Relaxed structures: Ba3SmInS6

In Ba3SmInS6, one In atom in 4 was replaced by Sn, Hg or Pb. All runs used one cell of 44 atoms, in which the atoms and the lattice relaxed.

Ba3SmInS6 (R-3c), spin-polarized, relaxed in PBEsol (our DFT code):
{"group": "R-3c", "cell": {"a": 11.953, "c": 13.891}, "sites": [["Ba", "18e", 0, 0.3803, 0.25], ["In", "6b", 0, 0, 0], ["S", "36f", 0.0281, 0.1867, 0.3853], ["Sm", "6a", 0, 0, 0.25]]}

Ba3SmInS6 (R-3c), spin-polarized, relaxed in r2SCAN (our DFT code):
{"group": "R-3c", "cell": {"a": 12.162, "c": 14.052}, "sites": [["Ba", "18e", 0, 0.3792, 0.25], ["In", "6b", 0, 0, 0], ["S", "36f", 0.0276, 0.1843, 0.3855], ["Sm", "6a", 0, 0, 0.25]]}

Ba3SmInS6 (R-3c), spin-polarized, relaxed in HSE06 (VASP):
{"group": "R-3c", "cell": {"a": 12.123, "c": 13.955}, "sites": [["Ba", "18e", 0, 0.3792, 0.25], ["In", "6b", 0, 0, 0], ["S", "36f", 0.0268, 0.1838, 0.3849], ["Sm", "6a", 0, 0, 0.25]]}

Hg substituting for In in Ba3SmInS6 (R-3c), 1 in 4, spin-polarized, relaxed in PBEsol (our DFT code):
{"group": "R-3", "cell": {"a": 11.944, "c": 27.781}, "sites": [["Ba", "18f", 0.0012, 0.3824, 0.8743], ["Ba", "18f", 0.0016, 0.6192, 0.6252], ["Hg", "3a", 0, 0, 0], ["In", "3b", 0, 0, 0.5], ["In", "6c", 0, 0, 0.2498], ["S", "18f", 0.0284, 0.1866, 0.8073], ["S", "18f", 0.0286, 0.8422, 0.5576], ["S", "18f", 0.0287, 0.1869, 0.3075], ["S", "18f", 0.0297, 0.8397, 0.0591], ["Sm", "6c", 0, 0, 0.1234], ["Sm", "6c", 0, 0, 0.3748]]}
